HfRhCoGa (F-43m)

The starting structure is a calculated one from the Open Quantum Materials Database.

Method
VASP relaxed the cell in PBEsol, with PBE PAW potentials (Co, Ga_d, Rh_pv, Hf_pv), a 450 eV cutoff, Gaussian smearing of 0.1 eV. That geometry also served for r2SCAN (VASP) and MS0 (VASP). A copy was also relaxed with the machine-learned potential MACE-MPA-0.

Computing times, on virtual CPUs of a shared Intel Xeon server
Method | k-points | One run
PBEsol (VASP) | 10×10×10 | not given
r2SCAN (VASP) | 10×10×10 | not given
MS0 (VASP) | 10×10×10 | not given
MACE-MPA-0 | n/a | under 1 s on 1 CPU
PBEsol+DMFT (w2dynamics) | 10×10×10 | 5.7 min on 8 CPUs
One run is the wall time to compute the 4-atom cell from scratch, at fixed geometry with those k-points, plus any analysis of its bands, orbitals and charges, which differs between methods. DMFT's k-points and times are for primitive cells, which can have fewer atoms, and one run covers its bands and all the iterations of its loop.

MS0 is the first meta-GGA “made simple”. The density of states is a broadened average over interpolated bands, and can be 20% or more from the value at the Fermi level itself. Bulk HfRhCoGa was computed with parallel spins. At its relaxed geometry under PBEsol, the lower of two antiparallel starts ends within 15 meV per magnetic atom, so the true order is left open.

Structure
The crystal is cubic (F-43m). Its primitive cell in POSCAR format:
HfRhCoGa
1.0
0 3.0504 3.0504
3.0504 0 3.0504
3.0504 3.0504 0
Co Ga Rh Hf
1 1 1 1
Direct
0.75 0.75 0.75
0.5 0.5 0.5
0.25 0.25 0.25
0 0 0

Properties
Property | PBEsol | MACE-MPA-0 | r2SCAN | MS0
Formation energy (eV/atom) | −0.687 | −0.681 | n/a | n/a
Spin moment per atom (μB) | 0.21 | n/a | 0.25 | 0.25
Volume per atom (Å³) | 14.19 | 14.59 | n/a | n/a
Bulk modulus (GPa) | 195 | 198 | n/a | n/a
Density of states at E_F (states/eV per atom) | 0.53 | n/a | 0.28 | 0.28
Shear modulus (GPa) | 58 | 58 | n/a | n/a

It has no band gap in PBEsol, and the states at the Fermi level are mainly Co d and Rh d. Dynamical mean-field theory (PBEsol+DMFT in w2dynamics; U = 7.3 eV and J = 0.88 eV on Co d; U = 4.5 eV and J = 0.67 eV on Rh d) describes the paramagnet at 600 K. Such results depend on U and J. The paramagnet is a metal whose quasiparticles are damped, so its mass enhancement is rough. It has a mass enhancement of 1.7 and no large unscreened d moment.

Stability
At 0 K, PBEsol finds no imaginary vibration at the zone centre.